Relaxed structures from a DFT study of Si on Ge's site in GeO2 (P3121)

They can include metastable forms and reference structures, such as a clean host or a free molecule. Learned potentials proposed many of the starting structures, and made any amorphous part.

A periodic cell (Ge23O48Si), relaxed in r2SCAN:
72
Lattice="-4.9875 -8.6387 0 -9.9751 0 0 0 0 -11.3487" pbc="T T T"
Ge -13.556 -6.304 -11.32
Ge -6.13 -1.935 -11.31
O -9.226 -4.669 -10.875
O -1.768 -0.341 -10.865
O -4.212 -4.738 -10.829
O -6.798 -0.417 -10.737
O -13.651 -7.408 -9.95
O -8.804 -7.299 -9.947
O -6.294 -3.033 -9.937
O -11.269 -2.947 -9.944
Si -12.707 -8.635 -9.458
Ge -7.769 -8.637 -9.458
Ge -10.227 -4.284 -9.469
Ge -5.24 -4.35 -9.447
O -6.276 -5.69 -8.973
O -11.278 -5.601 -8.975
O -3.813 -1.339 -8.968
O -8.661 -1.224 -8.961
O -11.776 -8.22 -8.186
O -6.755 -8.295 -8.051
O -9.198 -3.896 -8.089
O -4.238 -3.967 -8.041
Ge -11.115 -6.704 -7.607
Ge -6.116 -6.732 -7.556
Ge -3.607 -2.395 -7.563
Ge -8.566 -2.331 -7.593
O -9.448 -6.961 -7.098
O -4.443 -6.957 -7.066
O -6.905 -2.606 -7.079
O -1.931 -2.627 -7.083
O -11.923 -6.039 -6.183
O -6.95 -6.027 -6.168
O -9.413 -1.663 -6.192
O -4.417 -1.7 -6.153
Ge -8.627 -6.266 -5.692
Ge -3.618 -6.255 -5.671
Ge -11.08 -1.923 -5.688
Ge -6.093 -1.93 -5.667
O -9.247 -4.692 -5.206
O -4.24 -4.684 -5.176
O -6.733 -0.358 -5.194
O -1.748 -0.362 -5.186
O -13.771 -7.305 -4.26
O -8.803 -7.317 -4.282
O -11.27 -2.977 -4.281
O -6.297 -2.989 -4.266
Ge -7.749 -8.638 -3.783
Ge -10.241 -4.318 -3.794
Ge -5.253 -4.32 -3.774
Ge -7.738 0 -3.783
O -11.281 -5.651 -3.301
O -6.28 -5.663 -3.286
O -8.78 -1.336 -3.307
O -3.814 -1.321 -3.285
O -11.72 -8.281 -2.373
O -6.736 -8.276 -2.381
O -9.229 -3.956 -2.391
O -4.261 -3.946 -2.361
Ge -11.081 -6.709 -1.9
Ge -6.092 -6.716 -1.878
Ge -8.606 -2.386 -1.895
Ge -3.642 -2.372 -1.875
O -4.426 -6.978 -1.371
O -9.405 -6.942 -1.412
O -6.936 -2.607 -1.383
O -1.966 -2.613 -1.398
O -11.894 -6.036 -0.486
O -6.92 -6.012 -0.483
O -9.432 -1.686 -0.5
O -4.463 -1.677 -0.47
Ge -8.597 -6.243 -0.003
Ge -1.131 -1.906 -0.012

A periodic cell (Ge23O48Si, charge +2), relaxed in r2SCAN:
72
Lattice="-4.9875 -8.6387 0 -9.9751 0 0 0 0 -11.3487" pbc="T T T"
Ge -13.54 -6.291 -11.311
Ge -8.599 -6.262 -11.342
Ge -6.125 -1.937 -11.316
O -9.224 -4.679 -10.875
O -1.784 -0.357 -10.875
O -4.213 -4.739 -10.791
O -6.813 -0.418 -10.763
O -13.613 -7.391 -9.923
O -8.818 -7.315 -9.936
O -11.261 -2.951 -9.933
O -6.323 -3.038 -9.948
Ge -10.219 -4.29 -9.463
Si -7.707 -0.004 -9.461
Ge -2.792 -0.018 -9.46
Ge -5.267 -4.346 -9.427
O -11.27 -5.608 -8.965
O -3.834 -1.349 -8.958
O -8.668 -1.215 -8.957
O -6.317 -5.678 -8.948
O -11.73 -8.249 -8.201
O -6.744 -8.315 -8.065
O -9.173 -3.899 -8.094
O -4.272 -3.969 -8.014
Ge -11.101 -6.718 -7.6
Ge -8.564 -2.325 -7.592
Ge -6.132 -6.746 -7.549
Ge -3.622 -2.396 -7.547
O -9.441 -6.976 -7.075
O -4.451 -6.954 -7.075
O -6.899 -2.588 -7.079
O -1.94 -2.636 -7.083
O -11.933 -6.047 -6.193
O -9.422 -1.66 -6.197
O -6.946 -6.061 -6.139
O -4.416 -1.689 -6.133
Ge -8.632 -6.274 -5.669
Ge -3.629 -6.251 -5.678
Ge -6.096 -1.919 -5.654
Ge -1.114 -1.919 -5.693
O -9.254 -4.689 -5.207
O -4.251 -4.681 -5.169
O -1.774 -0.359 -5.199
O -6.747 -0.349 -5.184
O -13.79 -7.296 -4.262
O -11.269 -2.964 -4.276
O -6.306 -2.987 -4.26
O -8.807 -7.31 -4.245
Ge -12.746 -8.628 -3.775
Ge -10.239 -4.306 -3.788
Ge -5.262 -4.317 -3.761
Ge -2.762 0 -3.774
O -11.279 -5.643 -3.305
O -8.8 -1.324 -3.293
O -3.811 -1.321 -3.261
O -6.3 -5.644 -3.249
O -11.738 -8.266 -2.366
O -6.692 -8.29 -2.4
O -9.208 -3.956 -2.393
O -4.252 -3.954 -2.356
Ge -11.081 -6.697 -1.903
Ge -6.082 -6.722 -1.865
Ge -8.592 -2.381 -1.892
Ge -3.624 -2.383 -1.862
O -9.409 -6.953 -1.405
O -4.415 -6.97 -1.355
O -6.911 -2.589 -1.41
O -1.942 -2.632 -1.397
O -6.913 -6.055 -0.455
O -11.887 -5.995 -0.495
O -9.413 -1.702 -0.482
O -4.443 -1.701 -0.445
Ge -1.117 -1.915 -0.009

A periodic cell (Ge53O108Si), relaxed in r2SCAN:
162
Lattice="7.4813 -4.3193 -11.3487 0 8.6387 -11.3487 7.4813 4.3193 11.3487" pbc="T T T"
O 8.046 2.655 -17.534
Ge 6.379 2.395 -17.03
O 5.738 3.958 -16.532
O 6.193 1.336 -15.626
O 3.68 5.649 -15.614
O 8.668 5.651 -15.616
Ge 7.228 0.001 -15.132
Ge 4.726 4.318 -15.129
Ge 9.711 4.319 -15.137
O 8.677 2.982 -14.65
O 6.165 7.314 -14.629
O 11.161 7.311 -14.649
O 8.239 0.359 -13.728
O 5.724 4.69 -13.719
O 10.719 4.684 -13.734
Ge 8.874 1.927 -13.245
Ge 6.34 6.262 -13.22
Ge 11.345 6.254 -13.245
O 5.554 1.686 -12.753
O 3.039 6.032 -12.728
O 8.017 6.021 -12.74
O 8.054 2.61 -11.838
O 10.525 6.947 -11.842
O 5.519 6.959 -11.817
Ge 13.841 6.721 -11.36
Ge 6.38 2.373 -11.35
Ge 3.852 6.706 -11.31
Ge 8.854 6.71 -11.345
O 5.751 3.94 -10.856
O 10.723 3.971 -10.866
O 8.221 8.278 -10.86
O 13.207 8.286 -10.864
O 8.253 -0.424 -10.834
O 3.186 8.225 -10.736
O 8.795 -3.092 -9.953
O 6.197 1.31 -9.95
O 11.181 1.355 -9.948
O 3.677 5.615 -9.937
O 8.669 5.652 -9.942
O 13.674 5.677 -9.945
Ge 4.738 4.301 -9.455
Ge 9.714 4.321 -9.457
Si 2.26 8.64 -9.458
Ge 7.21 8.639 -9.457
Ge 12.196 8.639 -9.458
Ge 7.235 -0.02 -9.45
O 6.194 -1.356 -8.969
O 3.699 2.967 -8.967
O 8.677 2.985 -8.97
O 6.173 7.305 -8.966
O 11.16 7.304 -8.971
O 1.312 7.417 -8.958
O 3.194 9.055 -8.186
O 5.745 4.674 -8.051
O 10.727 4.683 -8.055
O 8.223 9.001 -8.056
O 13.208 8.993 -8.053
O 8.24 0.356 -8.047
Ge 6.36 -2.401 -7.555
Ge 3.88 1.915 -7.56
Ge 8.869 1.928 -7.566
Ge 6.371 6.245 -7.566
Ge 1.409 6.311 -7.589
Ge 11.358 6.251 -7.565
O 8.032 -2.638 -7.07
O 5.555 1.684 -7.072
O 10.543 1.695 -7.077
O 3.069 6.032 -7.078
O 8.046 6.012 -7.077
O 13.034 6.018 -7.08
O 5.538 -1.697 -6.159
O 10.522 -1.714 -6.186
O 3.068 2.62 -6.158
O 8.048 2.62 -6.163
O 13.036 2.634 -6.16
O 5.56 6.944 -6.16
O 10.538 6.945 -6.162
Ge 3.865 -1.934 -5.67
Ge 8.853 -1.935 -5.675
Ge 1.393 2.394 -5.669
Ge 6.374 2.384 -5.672
Ge 11.361 2.392 -5.675
Ge 3.886 6.708 -5.67
Ge 8.864 6.708 -5.674
O 3.238 -0.363 -5.183
O 8.224 -0.368 -5.182
O 0.757 3.962 -5.188
O 5.742 3.953 -5.186
O 10.725 3.959 -5.187
O 3.24 8.278 -5.196
O 8.231 8.277 -5.191
O 1.195 1.339 -4.264
O 6.178 1.331 -4.267
O 11.169 1.337 -4.271
O 3.69 5.652 -4.268
O 8.673 5.652 -4.27
O 6.165 9.965 -4.285
Ge 2.23 0.001 -3.779
Ge 7.217 -0.003 -3.776
Ge 12.208 0.002 -3.787
Ge 4.733 4.32 -3.783
Ge 9.715 4.32 -3.783
Ge 7.216 8.642 -3.791
O 3.69 2.987 -3.298
O 8.674 2.988 -3.295
O 13.675 2.984 -3.288
O 6.178 7.309 -3.299
O 11.169 7.303 -3.295
O 8.668 11.627 -3.299
O 3.242 0.362 -2.373
O 8.232 0.363 -2.377
O 13.221 0.363 -2.384
O 5.743 4.687 -2.381
O 10.726 4.681 -2.38
O 8.224 9.007 -2.387
Ge 3.886 1.931 -1.897
Ge 8.864 1.932 -1.891
Ge 13.861 1.926 -1.884
Ge 11.361 6.248 -1.89
Ge 6.374 6.256 -1.894
Ge 8.853 10.575 -1.891
O 0.565 1.664 -1.378
O 5.559 1.694 -1.405
O 10.538 1.694 -1.402
O 3.067 6.019 -1.407
O 8.047 6.019 -1.402
O 5.537 10.336 -1.406
O 3.07 2.606 -0.487
O 8.046 2.627 -0.488
O 13.034 2.621 -0.485
O 10.543 6.943 -0.488
O 5.555 6.955 -0.493
O 8.032 11.275 -0.495
Ge 1.41 2.33 0.023
Ge 6.371 2.394 0
Ge 11.358 2.39 -0.001
Ge 3.88 6.725 -0.007
Ge 8.868 6.712 0
O 5.745 3.967 0.483
O 10.726 3.957 0.488
O 8.239 8.284 0.479
O 6.172 1.335 1.401
O 11.16 1.337 1.405
O 8.676 5.655 1.404
Ge 4.738 4.34 1.888
Ge 9.714 4.319 1.891
Ge 7.235 8.66 1.883
O 3.677 3.028 2.372
O 8.67 2.988 2.377
O 6.198 7.33 2.385
O 5.753 4.701 3.288
O 10.725 4.669 3.298
O 8.253 9.065 3.266
Ge 3.854 1.935 3.744
Ge 8.854 1.93 3.78
Ge 6.381 6.268 3.785
O 5.521 1.68 4.252
O 10.525 1.691 4.277
O 8.055 6.03 4.273
O 8.018 2.618 5.175
Ge 6.341 2.379 5.654
O 5.723 3.951 6.151

A periodic cell (Ge23O48Si), relaxed in HSE06:
72
Lattice="-4.9875 -8.6387 0 -9.9751 0 0 0 0 -11.3487" pbc="T T T"
Ge -13.569 -6.326 -11.326
Ge -6.14 -1.956 -11.31
O -4.21 -4.793 -10.794
O -9.226 -4.721 -10.844
O -1.765 -0.393 -10.836
O -6.78 -0.464 -10.713
O -13.62 -7.431 -9.987
O -8.76 -7.327 -9.975
O -6.249 -3.065 -9.975
O -11.227 -2.976 -9.976
Si -12.682 -8.637 -9.458
Ge -7.744 -8.637 -9.458
Ge -10.205 -4.283 -9.47
Ge -5.217 -4.352 -9.445
O -6.235 -5.664 -8.941
O -11.234 -5.57 -8.939
O -3.769 -1.311 -8.94
O -8.632 -1.203 -8.925
O -11.761 -8.173 -8.209
O -6.753 -8.243 -8.08
O -4.239 -3.916 -8.071
O -9.196 -3.841 -8.123
Ge -11.124 -6.681 -7.605
Ge -6.128 -6.711 -7.556
Ge -3.622 -2.373 -7.565
Ge -8.58 -2.31 -7.589
O -9.491 -6.938 -7.066
O -1.978 -2.6 -7.054
O -4.491 -6.934 -7.031
O -6.955 -2.586 -7.045
O -11.968 -6.064 -6.213
O -6.996 -6.051 -6.2
O -9.462 -1.683 -6.223
O -4.463 -1.726 -6.183
Ge -8.639 -6.287 -5.691
Ge -3.627 -6.277 -5.67
Ge -6.105 -1.954 -5.666
Ge -1.12 -1.941 -5.689
O -9.244 -4.744 -5.176
O -6.727 -0.412 -5.16
O -1.749 -0.412 -5.155
O -4.234 -4.737 -5.145
O -13.724 -7.333 -4.29
O -8.761 -7.345 -4.312
O -11.224 -3.003 -4.314
O -6.252 -3.021 -4.297
Ge -10.215 -4.316 -3.794
Ge -5.227 -4.322 -3.773
Ge -7.712 0 -3.783
Ge -2.741 0.001 -3.783
O -11.237 -5.62 -3.271
O -6.233 -5.637 -3.254
O -8.734 -1.308 -3.276
O -3.773 -1.294 -3.256
O -11.715 -8.226 -2.407
O -6.738 -8.226 -2.411
O -9.224 -3.902 -2.422
O -4.259 -3.893 -2.391
Ge -11.093 -6.685 -1.9
Ge -6.108 -6.697 -1.877
Ge -8.615 -2.363 -1.895
Ge -3.653 -2.35 -1.876
O -9.452 -6.915 -1.382
O -6.981 -2.58 -1.352
O -2.011 -2.588 -1.366
O -4.476 -6.957 -1.341
O -11.943 -6.054 -0.52
O -6.967 -6.038 -0.512
O -9.48 -1.708 -0.535
O -4.507 -1.7 -0.501
Ge -8.611 -6.264 -0.001
Ge -1.143 -1.926 -0.011

A periodic cell (Ge23O48Si, charge +1, net moment 1 μB), relaxed in HSE06:
72
Lattice="-4.9875 -8.6387 0 -9.9751 0 0 0 0 -11.3487" pbc="T T T"
Ge -6.07 -2.1 -11.346
O -9.224 -4.71 -10.852
O -4.203 -4.8 -10.767
O -1.778 -0.374 -10.835
O -6.721 -0.501 -10.625
O -13.63 -7.505 -10.098
O -8.786 -7.329 -9.98
O -6.241 -3.093 -9.955
O -11.218 -2.949 -9.964
Ge -7.761 -8.632 -9.454
Ge -10.202 -4.268 -9.483
Si -12.767 -8.628 -9.377
Ge -5.202 -4.392 -9.399
O -11.241 -5.556 -8.951
O -6.23 -5.698 -8.932
O -3.787 -1.316 -8.949
O -8.654 -1.208 -8.864
O -11.704 -8.155 -8.278
O -6.769 -8.26 -8.07
O -9.188 -3.865 -8.125
O -4.235 -3.92 -8.044
Ge -11.076 -6.64 -7.612
Ge -3.62 -2.365 -7.561
Ge -6.137 -6.738 -7.532
Ge -8.594 -2.355 -7.53
O -9.461 -6.931 -7.074
O -4.479 -6.947 -7.054
O -1.977 -2.596 -7.052
O -6.951 -2.58 -7.039
O -11.964 -6.103 -6.226
O -6.983 -6.049 -6.182
O -9.474 -1.691 -6.194
O -4.463 -1.711 -6.185
Ge -13.604 -6.29 -5.676
Ge -8.631 -6.274 -5.678
Ge -6.096 -1.954 -5.652
Ge -1.142 -1.931 -5.676
O -9.256 -4.729 -5.19
O -6.73 -0.414 -5.156
O -1.76 -0.393 -5.162
O -4.217 -4.743 -5.149
O -13.728 -7.337 -4.296
O -8.776 -7.329 -4.302
O -11.241 -2.992 -4.298
O -6.239 -3.027 -4.291
Ge -7.737 -8.623 -3.788
Ge -10.223 -4.307 -3.803
Ge -5.216 -4.335 -3.781
Ge -7.717 0 -3.781
O -11.245 -5.615 -3.285
O -6.242 -5.634 -3.265
O -8.749 -1.304 -3.282
O -3.775 -1.29 -3.268
O -11.738 -8.221 -2.388
O -6.755 -8.226 -2.405
O -9.239 -3.9 -2.417
O -4.267 -3.895 -2.379
Ge -11.084 -6.678 -1.92
Ge -6.131 -6.692 -1.888
Ge -8.662 -2.35 -1.903
Ge -3.615 -2.357 -1.911
O -9.452 -6.914 -1.385
O -4.488 -6.941 -1.371
O -1.986 -2.583 -1.365
O -7.009 -2.533 -1.359
O -11.932 -6.061 -0.522
O -6.97 -6.024 -0.513
O -9.469 -1.682 -0.514
O -4.482 -1.715 -0.512
Ge -13.572 -6.299 -0.036
Ge -8.614 -6.26 -0.004
Ge -1.144 -1.902 -0.002

A periodic cell (Ge23O48Si), relaxed in DD-RSH-CAM:
72
Lattice="-4.9875 -8.6387 0 -9.9751 0 0 0 0 -11.3487" pbc="T T T"
Ge -13.579 -6.347 -11.326
Ge -6.15 -1.972 -11.308
O -9.224 -4.77 -10.81
O -4.207 -4.849 -10.756
O -1.762 -0.443 -10.803
O -6.77 -0.509 -10.68
O -13.583 -7.46 -10.022
O -8.718 -7.355 -10.008
O -6.205 -3.093 -10.01
O -11.188 -3.005 -10.011
Si -12.66 -8.637 -9.458
Ge -7.723 -8.638 -9.458
Ge -10.184 -4.283 -9.471
Ge -5.197 -4.353 -9.444
O -6.197 -5.634 -8.905
O -11.191 -5.543 -8.903
O -3.729 -1.283 -8.908
O -8.596 -1.174 -8.89
O -11.75 -8.127 -8.242
O -9.193 -3.785 -8.161
O -6.75 -8.193 -8.112
O -4.236 -3.866 -8.105
Ge -11.134 -6.666 -7.608
Ge -6.139 -6.693 -7.556
Ge -3.632 -2.356 -7.566
Ge -8.59 -2.289 -7.588
O -9.536 -6.918 -7.034
O -4.538 -6.912 -6.995
O -7.001 -2.566 -7.011
O -2.023 -2.576 -7.021
O -9.508 -1.703 -6.258
O -12.013 -6.088 -6.249
O -7.042 -6.074 -6.235
O -4.508 -1.748 -6.217
Ge -8.65 -6.307 -5.691
Ge -3.637 -6.296 -5.671
Ge -6.115 -1.973 -5.667
Ge -1.13 -1.958 -5.69
O -9.242 -4.796 -5.142
O -4.23 -4.788 -5.111
O -6.722 -0.464 -5.125
O -1.747 -0.463 -5.122
O -13.681 -7.36 -4.324
O -8.72 -7.374 -4.346
O -11.179 -3.031 -4.349
O -6.208 -3.05 -4.331
Ge -10.192 -4.316 -3.794
Ge -5.205 -4.323 -3.773
Ge -7.691 0 -3.783
Ge -2.721 0 -3.783
O -11.195 -5.591 -3.237
O -6.19 -5.61 -3.218
O -8.692 -1.28 -3.242
O -3.733 -1.265 -3.222
O -9.219 -3.851 -2.455
O -11.709 -8.175 -2.442
O -6.735 -8.176 -2.444
O -4.255 -3.841 -2.425
Ge -11.103 -6.666 -1.9
Ge -6.118 -6.681 -1.876
Ge -8.625 -2.344 -1.895
Ge -3.664 -2.33 -1.875
O -9.497 -6.892 -1.349
O -4.521 -6.937 -1.306
O -7.027 -2.556 -1.317
O -2.056 -2.564 -1.331
O -11.99 -6.074 -0.555
O -9.527 -1.728 -0.571
O -7.012 -6.062 -0.545
O -4.552 -1.72 -0.534
Ge -8.621 -6.282 -0.001
Ge -1.153 -1.945 -0.011

A periodic cell (Ge23O48Si, charge +1, net moment 1 μB), relaxed in DD-RSH-CAM:
72
Lattice="-4.9875 -8.6387 0 -9.9751 0 0 0 0 -11.3487" pbc="T T T"
O -9.224 -4.765 -10.814
O -1.772 -0.429 -10.802
O -4.202 -4.86 -10.724
O -6.704 -0.546 -10.611
O -13.592 -7.536 -10.132
O -8.742 -7.36 -10.014
O -6.19 -3.119 -9.997
O -11.181 -2.988 -10.003
Ge -7.738 -8.635 -9.454
Ge -10.184 -4.276 -9.477
Ge -5.181 -4.393 -9.394
Si -12.752 -8.599 -9.341
O -6.202 -5.659 -8.887
O -11.201 -5.531 -8.905
O -3.751 -1.29 -8.924
O -8.618 -1.178 -8.836
O -11.697 -8.108 -8.283
O -9.182 -3.806 -8.163
O -6.766 -8.209 -8.101
O -4.234 -3.866 -8.076
Ge -11.094 -6.631 -7.599
Ge -3.629 -2.343 -7.562
Ge -6.152 -6.717 -7.529
Ge -8.605 -2.331 -7.535
O -9.506 -6.905 -7.036
O -4.529 -6.926 -7.013
O -6.997 -2.554 -7.001
O -2.019 -2.565 -7.025
O -12.013 -6.113 -6.255
O -7.027 -6.07 -6.207
O -9.514 -1.711 -6.227
O -4.506 -1.726 -6.221
Ge -8.641 -6.291 -5.677
Ge -3.639 -6.302 -5.675
Ge -6.103 -1.965 -5.653
Ge -1.148 -1.947 -5.679
O -9.253 -4.777 -5.152
O -4.218 -4.788 -5.117
O -6.721 -0.459 -5.116
O -1.756 -0.442 -5.13
O -13.689 -7.359 -4.328
O -8.736 -7.354 -4.333
O -11.202 -3.019 -4.336
O -6.196 -3.046 -4.323
Ge -12.685 -8.633 -3.782
Ge -7.716 -8.621 -3.792
Ge -10.21 -4.31 -3.805
Ge -5.2 -4.331 -3.784
O -11.207 -5.59 -3.251
O -6.203 -5.6 -3.225
O -8.711 -1.271 -3.25
O -3.729 -1.266 -3.243
O -9.24 -3.853 -2.454
O -11.733 -8.176 -2.42
O -6.753 -8.175 -2.44
O -4.26 -3.845 -2.419
Ge -11.094 -6.661 -1.918
Ge -6.139 -6.675 -1.888
Ge -8.681 -2.334 -1.914
Ge -3.604 -2.343 -1.924
O -9.498 -6.898 -1.348
O -4.531 -6.918 -1.337
O -2.017 -2.566 -1.338
O -7.062 -2.519 -1.336
O -11.985 -6.083 -0.559
O -9.512 -1.702 -0.552
O -4.519 -1.747 -0.562
O -7.013 -6.048 -0.545
Ge -13.587 -6.325 -0.027
Ge -8.623 -6.279 -0.002
Ge -6.068 -2.162 -0.034
Ge -1.149 -1.926 0
